Relaxed structures: MgNiBi

In MgNiBi, every Mg atom was replaced by Sc, Y or Lu. Each began in the structure of MgNiBi, and the atoms and the lattice relaxed within its symmetry.

MgNiBi (F-43m), relaxed in PBE (VASP):
{"group": "F-43m", "cell": {"a": 6.275}, "sites": [["Bi", "4d", 0.25, 0.25, 0.75], ["Mg", "4c", 0.25, 0.25, 0.25], ["Ni", "4a", 0, 0, 0]]}

ScNiBi (F-43m), relaxed in PBE (VASP):
{"group": "F-43m", "cell": {"a": 6.262}, "sites": [["Bi", "4d", 0.25, 0.25, 0.75], ["Ni", "4a", 0, 0, 0], ["Sc", "4c", 0.25, 0.25, 0.25]]}

YNiBi (F-43m), relaxed in PBE (VASP):
{"group": "F-43m", "cell": {"a": 6.493}, "sites": [["Bi", "4d", 0.25, 0.25, 0.75], ["Ni", "4a", 0, 0, 0], ["Y", "4c", 0.25, 0.25, 0.25]]}

LuNiBi (F-43m), relaxed in PBE (VASP):
{"group": "F-43m", "cell": {"a": 6.42}, "sites": [["Bi", "4d", 0.25, 0.25, 0.75], ["Lu", "4c", 0.25, 0.25, 0.25], ["Ni", "4a", 0, 0, 0]]}

LuNiBi (F-43m), held on the lattice of MgNiBi, spin-polarized, relaxed in PBE (VASP):
{"group": "F-43m", "cell": {"a": 6.275}, "sites": [["Bi", "4d", 0.25, 0.25, 0.75], ["Lu", "4c", 0.25, 0.25, 0.25], ["Ni", "4a", 0, 0, 0]]}
